Relaxed structures: InAg6Al

In InAg6Al, a fraction x of the Al atoms was replaced by Ga. Every composition used one cell of 16 atoms with 2 of these sites, and the atoms and the lattice relaxed.

InAg6Al (P4/mmm), relaxed in r2SCAN (VASP):
{"group": "P4/mmm", "cell": {"a": 5.881, "c": 4.052}, "sites": [["Ag", "2f", 0, 0.5, 0], ["Ag", "4k", 0.2578, 0.2578, 0.5], ["Al", "1c", 0.5, 0.5, 0], ["In", "1a", 0, 0, 0]]}

InAg6Al (P4/mmm), relaxed in PBEsol (GPAW):
{"group": "P4/mmm", "cell": {"a": 5.812, "c": 4.02}, "sites": [["Ag", "2f", 0, 0.5, 0], ["Ag", "4k", 0.2569, 0.2569, 0.5], ["Al", "1c", 0.5, 0.5, 0], ["In", "1a", 0, 0, 0]]}

InAg6Al (P4/mmm), relaxed in rVV10 (VASP):
{"group": "P4/mmm", "cell": {"a": 5.979, "c": 4.127}, "sites": [["Ag", "2f", 0, 0.5, 0], ["Ag", "4k", 0.2583, 0.2583, 0.5], ["Al", "1c", 0.5, 0.5, 0], ["In", "1a", 0, 0, 0]]}

InAg6Al (P4/mmm), relaxed in TPSS (VASP):
{"group": "P4/mmm", "cell": {"a": 5.862, "c": 4.049}, "sites": [["Ag", "2f", 0, 0.5, 0], ["Ag", "4k", 0.2571, 0.2571, 0.5], ["Al", "1c", 0.5, 0.5, 0], ["In", "1a", 0, 0, 0]]}

InAg6Al (P4/mmm), relaxed in MS-PBEl (VASP):
{"group": "P4/mmm", "cell": {"a": 5.86, "c": 4.044}, "sites": [["Ag", "2f", 0, 0.5, 0], ["Ag", "4k", 0.2576, 0.2576, 0.5], ["Al", "1c", 0.5, 0.5, 0], ["In", "1a", 0, 0, 0]]}

In2Ag12AlGa (I4/mmm), relaxed in PBEsol (GPAW):
{"group": "I4/mmm", "cell": {"a": 8.218, "c": 8.063}, "sites": [["Ag", "8h", 0.2483, 0.2483, 0.5], ["Ag", "16n", 0, 0.2438, 0.2496], ["Al", "2b", 0, 0, 0.5], ["Ga", "2a", 0, 0, 0], ["In", "4c", 0, 0.5, 0]]}

In2Ag12AlGa (I4/mmm), relaxed in rVV10 (VASP):
{"group": "I4/mmm", "cell": {"a": 8.452, "c": 8.318}, "sites": [["Ag", "8h", 0.247, 0.247, 0.5], ["Ag", "16n", 0, 0.2433, 0.2501], ["Al", "2b", 0, 0, 0.5], ["Ga", "2a", 0, 0, 0], ["In", "4c", 0, 0.5, 0]]}

In2Ag12AlGa (I4/mmm), relaxed in TPSS (VASP):
{"group": "I4/mmm", "cell": {"a": 8.282, "c": 8.15}, "sites": [["Ag", "8h", 0.2483, 0.2483, 0.5], ["Ag", "16n", 0, 0.2438, 0.25], ["Al", "2b", 0, 0, 0.5], ["Ga", "2a", 0, 0, 0], ["In", "4c", 0, 0.5, 0]]}

In2Ag12AlGa (I4/mmm), relaxed in MS-PBEl (VASP):
{"group": "I4/mmm", "cell": {"a": 8.285, "c": 8.129}, "sites": [["Ag", "8h", 0.2473, 0.2473, 0.5], ["Ag", "16n", 0, 0.2434, 0.2495], ["Al", "2b", 0, 0, 0.5], ["Ga", "2a", 0, 0, 0], ["In", "4c", 0, 0.5, 0]]}

InAg6Ga (P4/mmm), relaxed in r2SCAN (VASP):
{"group": "P4/mmm", "cell": {"a": 5.88, "c": 4.092}, "sites": [["Ag", "2f", 0, 0.5, 0], ["Ag", "4k", 0.2557, 0.2557, 0.5], ["Ga", "1c", 0.5, 0.5, 0], ["In", "1a", 0, 0, 0]]}

InAg6Ga (P4/mmm), relaxed in PBEsol (GPAW):
{"group": "P4/mmm", "cell": {"a": 5.807, "c": 4.048}, "sites": [["Ag", "2f", 0, 0.5, 0], ["Ag", "4k", 0.2554, 0.2554, 0.5], ["Ga", "1c", 0.5, 0.5, 0], ["In", "1a", 0, 0, 0]]}

InAg6Ga (P4/mmm), relaxed in rVV10 (VASP):
{"group": "P4/mmm", "cell": {"a": 5.978, "c": 4.183}, "sites": [["Ag", "2f", 0, 0.5, 0], ["Ag", "4k", 0.2552, 0.2552, 0.5], ["Ga", "1c", 0.5, 0.5, 0], ["In", "1a", 0, 0, 0]]}

InAg6Ga (P4/mmm), relaxed in MS-PBEl (VASP):
{"group": "P4/mmm", "cell": {"a": 5.858, "c": 4.083}, "sites": [["Ag", "2f", 0, 0.5, 0], ["Ag", "4k", 0.2555, 0.2555, 0.5], ["Ga", "1c", 0.5, 0.5, 0], ["In", "1a", 0, 0, 0]]}
